Relaxed structures: Al

In pure Al, one Al atom in 36 was replaced by Cd or Pb. All runs used one cell of 36 atoms, in which the atoms and the lattice relaxed.

Cd substituting for Al in Al (I4/mmm), 1 in 36, relaxed in r2SCAN (VASP):
{"group": "I4/mmm", "cell": {"a": 11.963, "c": 8.085}, "sites": [["Al", "2b", 0, 0, 0.5], ["Al", "4d", 0, 0.5, 0.25], ["Al", "8h", 0.1665, 0.1665, 0.5], ["Al", "8h", 0.1697, 0.1697, 0], ["Al", "8i", 0, 0.3332, 0], ["Al", "8j", 0, 0.3354, 0.5], ["Al", "16k", 0.1663, 0.3337, 0.25], ["Al", "16n", 0, 0.1696, 0.2545], ["Cd", "2a", 0, 0, 0]]}

Cd substituting for Al in Al (I4/mmm), 1 in 36, relaxed in PBEsol (GPAW):
{"group": "I4/mmm", "cell": {"a": 12.059, "c": 8.127}, "sites": [["Al", "2b", 0, 0, 0.5], ["Al", "4d", 0, 0.5, 0.25], ["Al", "8h", 0.1665, 0.1665, 0.5], ["Al", "8h", 0.1693, 0.1693, 0], ["Al", "8i", 0, 0.3332, 0], ["Al", "8j", 0, 0.3353, 0.5], ["Al", "16k", 0.1664, 0.3336, 0.25], ["Al", "16n", 0, 0.1692, 0.254], ["Cd", "2a", 0, 0, 0]]}
